Relaxed structures: W2Cr

The outermost plane of W on both faces of a (101) film of W2Cr was replaced by Si, Mn or Mo. The film has 12 atoms in its cell. They relaxed, at the in-plane lattice that an earlier step gave it.

A (101) film of W2Cr, about 12 Å thick ({310} on the underlying cubic axes), relaxed in PBEsol:
12
Lattice="3.057 0 0 -1.5285 4.8252 0 0 0 23.6597" pbc="T T F"
W 1.528 0.795 6.668
Cr 1.528 3.947 7.542
W 0 1.977 8.414
W 0 4.778 9.419
Cr 1.528 2.869 10.378
W 0 1 11.361
W 0 3.809 12.299
Cr 1.528 1.94 13.282
W 0 0.03 14.24
W 0 2.832 15.246
Cr 1.528 0.862 16.118
W 1.528 4.014 16.991

A (101) film of W2Cr, about 12 Å thick ({310} on the underlying cubic axes), with Si for the outermost W, relaxed in PBEsol:
12
Lattice="3.057 0 0 -1.5285 4.8252 0 0 0 23.3229" pbc="T T F"
Si 1.528 0.727 6.664
Cr 1.528 3.801 7.422
W 0 1.96 8.29
W 0 4.742 9.235
Cr 1.528 2.847 10.235
W 0 0.995 11.196
W 0 3.813 12.127
Cr 1.528 1.961 13.088
W 0 0.067 14.088
W 0 2.849 15.032
Cr 1.528 1.007 15.901
Si 1.528 4.081 16.659

A (101) film of W2Cr, about 12 Å thick ({310} on the underlying cubic axes), with Mn for the outermost W, spin-polarized, relaxed in PBEsol (doubtful):
12
Lattice="3.057 0 0 -1.5285 4.8252 0 0 0 23.3229" pbc="T T F"
Mn 1.528 0.795 6.539
Cr 1.528 3.848 7.454
W 0 1.96 8.251
W 0 4.774 9.24
Cr 1.528 2.869 10.234
W 0 0.997 11.19
W 0 3.812 12.133
Cr 1.528 1.94 13.089
W 0 0.035 14.083
W 0 2.848 15.071
Cr 1.528 0.96 15.869
Mn 1.528 4.013 16.784

A (101) film of W2Cr, about 12 Å thick ({310} on the underlying cubic axes), with Mo for the outermost W, relaxed in PBEsol:
12
Lattice="3.057 0 0 -1.5285 4.8252 0 0 0 23.3229" pbc="T T F"
Mo 1.528 0.763 6.5
Cr 1.528 3.945 7.386
W 0 1.963 8.238
W 0 4.774 9.255
Cr 1.528 2.865 10.205
W 0 1 11.193
W 0 3.809 12.13
Cr 1.528 1.944 13.117
W 0 0.034 14.067
W 0 2.846 15.085
Cr 1.528 0.864 15.937
Mo 1.528 4.045 16.823
